Relaxed structures: Zn5HgSe3Te3

Shear strain was applied to Zn5HgSe3Te3 between [11-20] and [1-100]. The strain is the decrease of the right angle between them, in hundredths of a radian. Indices refer to the conventional cell of the ordered crystal (P3m1). Only the atoms relaxed in the strained cells.

Zn5HgSe3Te3 (P3m1), relaxed in HSE06 (VASP):
{"group": "P3m1", "cell": {"a": 4.238, "c": 20.872}, "sites": [["Hg", "1b", "1/3", "2/3", 0.6587], ["Se", "1b", "1/3", "2/3", 0.1298], ["Se", "1b", "1/3", "2/3", 0.4567], ["Se", "1c", "2/3", "1/3", 0.6096], ["Te", "1b", "1/3", "2/3", 0.793], ["Te", "1c", "2/3", "1/3", 0.2923], ["Te", "1c", "2/3", "1/3", 0.9654], ["Zn", "1b", "1/3", "2/3", 0.0116], ["Zn", "1b", "1/3", "2/3", 0.3384], ["Zn", "1c", "2/3", "1/3", 0.1649], ["Zn", "1c", "2/3", "1/3", 0.4913], ["Zn", "1c", "2/3", "1/3", 0.8384]]}

Zn5HgSe3Te3 (P3m1), +2.25% shear strain between [11-20] and [1-100], relaxed in HSE06 (VASP):
12
Lattice="2.1601 3.6938 0 2.0776 -3.6461 0 0 0 -20.8712" pbc="T T T"
Te 2.155 1.243 -20.149
Zn 2.128 1.245 -17.497
Te 2.079 -1.201 -16.55
Hg 2.11 -1.198 -13.749
Se 2.163 1.248 -12.723
Zn 2.122 1.252 -10.254
Se 2.084 -1.195 -9.531
Zn 2.11 -1.198 -7.064
Te 2.16 1.248 -6.1
Zn 2.125 1.245 -3.441
Se 2.085 -1.201 -2.709
Zn 2.106 -1.203 -0.242

Zn5HgSe3Te3 (P3m1), +2.25% shear strain between [11-20] and [1-100], relaxed in PBEsol (VASP):
12
Lattice="2.1363 3.653 0 2.0546 -3.6058 0 0 0 -20.68" pbc="T T T"
Te 2.132 1.232 -19.971
Zn 2.101 1.234 -17.351
Te 2.052 -1.185 -16.412
Hg 2.093 -1.188 -13.636
Se 2.145 1.231 -12.588
Zn 2.101 1.233 -10.144
Se 2.061 -1.186 -9.435
Zn 2.088 -1.186 -6.992
Te 2.138 1.233 -6.038
Zn 2.095 1.236 -3.41
Se 2.055 -1.183 -2.688
Zn 2.083 -1.188 -0.245

Zn5HgSe3Te3 (P3m1), +2.25% shear strain between [11-20] and [1-100], relaxed in r2SCAN (VASP):
12
Lattice="2.1497 3.6759 0 2.0675 -3.6284 0 0 0 -20.8256" pbc="T T T"
Te 2.149 1.218 -20.115
Zn 2.106 1.257 -17.479
Te 2.058 -1.179 -16.534
Hg 2.104 -1.192 -13.737
Se 2.156 1.244 -12.669
Zn 2.109 1.26 -10.218
Se 2.071 -1.177 -9.494
Zn 2.111 -1.183 -7.037
Te 2.159 1.248 -6.077
Zn 2.108 1.22 -3.433
Se 2.07 -1.212 -2.703
Zn 2.101 -1.22 -0.251

Zn5HgSe3Te3 (P3m1), +4.5% shear strain between [11-20] and [1-100], relaxed in HSE06 (VASP):
12
Lattice="2.2014 3.7176 0 2.0363 -3.6223 0 0 0 -20.8712" pbc="T T T"
Te 2.189 1.271 -20.148
Zn 2.134 1.275 -17.498
Te 2.037 -1.172 -16.55
Hg 2.102 -1.18 -13.749
Se 2.208 1.267 -12.723
Zn 2.134 1.271 -10.255
Se 2.056 -1.174 -9.531
Zn 2.103 -1.178 -7.064
Te 2.201 1.268 -6.1
Zn 2.125 1.272 -3.442
Se 2.047 -1.173 -2.708
Zn 2.091 -1.175 -0.242

Zn5HgSe3Te3 (P3m1), +4.5% shear strain between [11-20] and [1-100], relaxed in PBEsol (VASP):
12
Lattice="2.1771 3.6765 0 2.0138 -3.5822 0 0 0 -20.68" pbc="T T T"
Te 2.168 1.253 -19.97
Zn 2.106 1.261 -17.352
Te 2.009 -1.158 -16.412
Hg 2.089 -1.167 -13.636
Se 2.194 1.252 -12.587
Zn 2.108 1.258 -10.144
Se 2.027 -1.16 -9.435
Zn 2.081 -1.165 -6.992
Te 2.179 1.254 -6.038
Zn 2.097 1.261 -3.41
Se 2.017 -1.158 -2.687
Zn 2.07 -1.166 -0.245

Zn5HgSe3Te3 (P3m1), +4.5% shear strain between [11-20] and [1-100], relaxed in r2SCAN (VASP):
12
Lattice="2.1907 3.6996 0 2.0264 -3.6047 0 0 0 -20.8256" pbc="T T T"
Te 2.192 1.256 -20.114
Zn 2.115 1.276 -17.479
Te 2.018 -1.159 -16.533
Hg 2.1 -1.176 -13.736
Se 2.205 1.26 -12.669
Zn 2.112 1.27 -10.219
Se 2.035 -1.164 -9.494
Zn 2.098 -1.17 -7.039
Te 2.195 1.263 -6.077
Zn 2.107 1.262 -3.434
Se 2.031 -1.171 -2.702
Zn 2.096 -1.179 -0.251

Zn5HgSe3Te3 (P3m1), +6.75% shear strain between [11-20] and [1-100], relaxed in HSE06 (VASP):
12
Lattice="2.2427 3.7415 0 1.995 -3.5985 0 0 0 -20.8712" pbc="T T T"
Te 2.225 1.293 -20.147
Zn 2.144 1.301 -17.498
Te 1.997 -1.144 -16.549
Hg 2.096 -1.16 -13.75
Se 2.254 1.287 -12.722
Zn 2.141 1.295 -10.257
Se 2.023 -1.148 -9.53
Zn 2.094 -1.154 -7.064
Te 2.24 1.291 -6.099
Zn 2.126 1.296 -3.443
Se 2.009 -1.146 -2.707
Zn 2.078 -1.152 -0.242

Zn5HgSe3Te3 (P3m1), +6.75% shear strain between [11-20] and [1-100], relaxed in PBEsol (VASP):
12
Lattice="2.2179 3.7001 0 1.9729 -3.5587 0 0 0 -20.68" pbc="T T T"
Te 2.203 1.274 -19.97
Zn 2.113 1.291 -17.352
Te 1.966 -1.128 -16.411
Hg 2.085 -1.15 -13.637
Se 2.243 1.27 -12.587
Zn 2.116 1.285 -10.146
Se 1.994 -1.132 -9.434
Zn 2.072 -1.144 -6.993
Te 2.219 1.274 -6.037
Zn 2.099 1.285 -3.412
Se 1.978 -1.132 -2.686
Zn 2.056 -1.144 -0.245

Zn5HgSe3Te3 (P3m1), +6.75% shear strain between [11-20] and [1-100], relaxed in r2SCAN (VASP):
12
Lattice="2.2318 3.7233 0 1.9853 -3.581 0 0 0 -20.8256" pbc="T T T"
Te 2.224 1.279 -20.113
Zn 2.13 1.305 -17.48
Te 1.983 -1.129 -16.532
Hg 2.09 -1.154 -13.736
Se 2.25 1.282 -12.668
Zn 2.13 1.3 -10.22
Se 2.011 -1.134 -9.494
Zn 2.08 -1.153 -7.039
Te 2.226 1.28 -6.076
Zn 2.108 1.282 -3.435
Se 1.992 -1.148 -2.701
Zn 2.079 -1.156 -0.251
